Relaxed structures: Mg4Zn3O7

Films of Mg4Zn3O7 were cut with (001) or (100) faces. Each has the bulk's composition, and bare surfaces. Indices refer to the conventional cell of the ordered crystal (C2/m). On the cubic axes of the simpler crystal in which Mg and Zn aren't told apart, (001) is of the type {210} and (100) is of the type {310}. The in-plane lattice was held at the bulk's, and all atoms relaxed.

Mg4Zn3O7 (C2/m), relaxed in r2SCAN+D3(BJ)-ATM:
{"group": "C2/m", "cell": {"a": 9.455, "b": 4.216, "c": 6.669, "beta": 97.95}, "sites": [["Mg", "4i", 0.0721, 0.5, 0.2136], ["Mg", "4i", 0.2128, 0.5, 0.6436], ["O", "2d", 0, 0.5, 0.5], ["O", "4i", 0.075, 0, 0.2157], ["O", "4i", 0.1393, 0.5, 0.9257], ["O", "4i", 0.218, 0, 0.6422], ["Zn", "2c", 0, 0, 0.5], ["Zn", "4i", 0.1427, 0, 0.9268]]}

The (001) surface of Mg4Zn3O7 (C2/m), 13.4 Å film, relaxed in r2SCAN:
28
Lattice="5.1899 -0.0016 0 -1.7197 3.8607 0 0 0 25.427" pbc="T T F"
O 3.163 1.409 6.609
Zn 2.332 3.352 6.678
O 0.451 0.201 7.58
Mg -0.46 2.109 7.591
Mg 2.168 0.966 8.351
O 1.251 2.871 8.381
O 3.903 1.738 9.441
Zn 3.072 3.682 9.437
O 1.36 0.606 10.341
Mg 0.451 2.514 10.353
Mg 3.044 1.356 11.293
O 2.161 3.276 11.28
Zn 0.466 0.207 12.228
O -0.426 2.124 12.225
O 2.221 0.99 13.202
Zn 1.33 2.906 13.199
Mg 3.941 1.756 14.134
O 3.104 3.696 14.147
Mg 1.344 0.599 15.074
O 0.436 2.507 15.086
O 3.082 1.373 15.986
Zn 2.194 3.291 15.99
O 0.544 0.242 17.046
Mg -0.373 2.147 17.076
Mg 2.255 1.004 17.836
O 1.345 2.912 17.847
Zn 2.934 3.62 18.749
O 3.822 1.703 18.818

The (001) surface of Mg4Zn3O7 (C2/m), 13.4 Å film, relaxed in PBE:
28
Lattice="5.2598 0 0 -1.7417 3.9101 0 0 0 25.427" pbc="T T F"
O 3.205 1.427 6.538
Zn 2.361 3.395 6.601
O 0.448 0.2 7.517
Mg -0.479 2.13 7.534
Mg 2.191 0.976 8.287
O 1.251 2.9 8.316
O 3.952 1.76 9.405
Zn 3.114 3.73 9.396
O 1.38 0.615 10.31
Mg 0.454 2.545 10.326
Mg 3.083 1.373 11.275
O 2.185 3.316 11.258
Zn 0.472 0.21 12.22
O -0.435 2.149 12.218
O 2.256 1.005 13.209
Zn 1.348 2.943 13.207
Mg 3.998 1.781 14.152
O 3.153 3.748 14.169
Mg 1.367 0.609 15.101
O 0.44 2.539 15.117
O 3.129 1.394 16.022
Zn 2.224 3.334 16.031
O 0.57 0.254 17.111
Mg -0.37 2.178 17.14
Mg 2.299 1.024 17.893
O 1.372 2.954 17.91
Zn 2.978 3.669 18.826
O 3.876 1.726 18.889

The (001) surface of Mg4Zn3O7 (C2/m), 13.4 Å film, relaxed in r2SCAN+D3(BJ)-ATM:
28
Lattice="5.1771 -0.0017 0 -1.7155 3.8513 0 0 0 25.427" pbc="T T F"
O 3.154 1.405 6.62
Zn 2.325 3.344 6.688
O 0.453 0.202 7.589
Mg -0.456 2.105 7.602
Mg 2.165 0.965 8.366
O 1.251 2.865 8.395
O 3.894 1.734 9.448
Zn 3.064 3.672 9.445
O 1.358 0.605 10.346
Mg 0.45 2.508 10.359
Mg 3.037 1.353 11.298
O 2.156 3.268 11.284
Zn 0.465 0.207 12.229
O -0.425 2.118 12.226
O 2.216 0.987 13.201
Zn 1.326 2.899 13.198
Mg 3.931 1.751 14.129
O 3.096 3.687 14.143
Mg 1.34 0.597 15.068
O 0.433 2.501 15.081
O 3.074 1.369 15.979
Zn 2.189 3.283 15.983
O 0.54 0.241 17.032
Mg -0.374 2.141 17.061
Mg 2.247 1.001 17.826
O 1.338 2.904 17.838
Zn 2.927 3.612 18.739
O 3.814 1.699 18.807

The (100) surface of Mg4Zn3O7 (C2/m), 9.5 Å film, relaxed in r2SCAN:
28
Lattice="4.2264 0 0 0 6.6865 0 0 0 21.9174" pbc="T T F"
O 2.113 1.754 6.51
Mg 0 1.707 6.642
O 0 6.583 7.341
Zn 2.113 6.612 7.326
O 2.113 4.689 7.935
Mg 0 4.717 8.019
O 0 2.696 8.448
Zn 2.113 2.676 8.391
Mg 0 0.664 9.308
O 2.113 0.707 9.319
O 0 5.334 9.955
Zn 2.113 5.331 9.959
Mg 0 3.354 10.639
O 2.113 3.349 10.672
O 0 1.385 11.245
Mg 2.113 1.379 11.278
Zn 0 6.089 11.959
O 2.113 6.086 11.963
O 0 4.026 12.598
Mg 2.113 4.07 12.609
O 2.113 2.037 13.47
Zn 0 2.057 13.527
Mg 2.113 0.016 13.899
O 0 0.044 13.982
Zn 0 4.807 14.591
O 2.113 4.837 14.577
Mg 2.113 3.026 15.276
O 0 2.979 15.408

The (100) surface of Mg4Zn3O7 (C2/m), 9.5 Å film, relaxed in PBE:
28
Lattice="4.2805 0 0 0 6.7714 0 0 0 21.9174" pbc="T T F"
O 2.14 1.703 6.379
Mg 0 1.659 6.538
O 0 6.615 7.274
Zn 2.14 6.647 7.254
O 2.14 4.712 7.902
Mg 0 4.741 7.988
O 0 2.7 8.327
Zn 2.14 2.668 8.25
Mg 0 0.657 9.255
O 2.14 0.711 9.261
O 0 5.376 9.941
Zn 2.14 5.363 9.948
Mg 0 3.397 10.687
O 2.14 3.395 10.725
O 0 1.398 11.193
Mg 2.14 1.397 11.231
Zn 0 6.201 11.969
O 2.14 6.188 11.976
O 0 4.082 12.657
Mg 2.14 4.136 12.662
O 2.14 2.094 13.591
Zn 0 2.126 13.667
Mg 2.14 0.053 13.93
O 0 0.081 14.015
O 2.14 4.95 14.643
Zn 0 4.918 14.664
Mg 2.14 3.135 15.379
O 0 3.09 15.539

The (100) surface of Mg4Zn3O7 (C2/m), 9.5 Å film, relaxed in r2SCAN+D3(BJ)-ATM:
28
Lattice="4.2161 0 0 0 6.6694 0 0 0 21.9174" pbc="T T F"
O 2.108 1.762 6.524
Mg 0 1.715 6.657
O 0 6.572 7.349
Zn 2.108 6.602 7.334
O 2.108 4.68 7.939
Mg 0 4.708 8.024
Zn 2.108 2.674 8.413
O 0 2.693 8.466
Mg 0 0.664 9.316
O 2.108 0.707 9.328
O 0 5.323 9.957
Zn 2.108 5.321 9.961
Mg 0 3.345 10.634
O 2.108 3.339 10.667
O 0 1.382 11.251
Mg 2.108 1.376 11.284
Zn 0 6.069 11.957
O 2.108 6.067 11.961
O 0 4.015 12.589
Mg 2.108 4.057 12.601
Zn 0 2.047 13.505
O 2.108 2.028 13.451
Mg 2.108 0.013 13.893
O 0 0.041 13.979
Zn 0 4.789 14.584
O 2.108 4.818 14.569
Mg 2.108 3.006 15.261
O 0 2.959 15.393
